Computed properties of MnCoAlSn (F-43m)

This crystal was derived from MnNiGaSn (F-43m; itself made from Ni2MnSn by substitution) by replacing Ga by Al, then replacing Ni by Co.

Method
GPAW relaxed the cell in PBE, with GPAW's PBE PAW data sets, plane waves to 650 eV, Gaussian smearing of 0.1 eV. That geometry also served for r2SCAN (VASP). A copy was also relaxed with the machine-learned potential PET-OMat-S.

Computing times, on virtual CPUs of a shared server
Method | k-points | One run
PBE (GPAW) | 11×11×11 | 3 min on 2 CPUs
r2SCAN (VASP) | 11×11×11 | not given
PET-OMat-S | n/a | under 1 s on 1 CPU
One run is the wall time to compute the 4-atom cell from scratch, at fixed geometry with those k-points, plus any analysis of its bands, orbitals and charges, which differs between methods.

A machine-learned potential finds that this structure, once disturbed, distorts and gains at least 142 meV per atom. The density of states is a broadened average over interpolated bands, and can be 20% or more from the value at the Fermi level itself. The formation energy's elemental references include antiferromagnetic fcc Mn. The Fermi velocity is from interpolated bands, which at times puts it 10 to 20% too low. The spins were started parallel, and another order may lie lower.

Properties
Formation energy (eV/atom): PBE gives 0.174, PET-OMat-S gives 0.143
Spin moment per atom (μB): PBE gives 1.07, r2SCAN gives 1.19
Volume per atom (Å³): PBE gives 15.20, PET-OMat-S gives 15.18
Density of states at E_F (states/eV per atom): PBE gives 0.63, r2SCAN gives 0.27
Mean Fermi velocity (10⁵ m/s): PBE gives 2.9, r2SCAN gives 5.3

It has no band gap in PBE, and the states at the Fermi level are mainly Co d and Mn d.

Stability
At 0 K, PET-OMat-S finds it unstable against strain. In PBE it is unstable against its elements.

Structure
The crystal is cubic (F-43m). Its primitive cell in POSCAR format:
MnCoAlSn
1.0
0 3.1209 3.1209
3.1209 0 3.1209
3.1209 3.1209 0
Mn Co Al Sn
1 1 1 1
Direct
0 0 0
0.25 0.25 0.25
0.75 0.75 0.75
0.5 0.5 0.5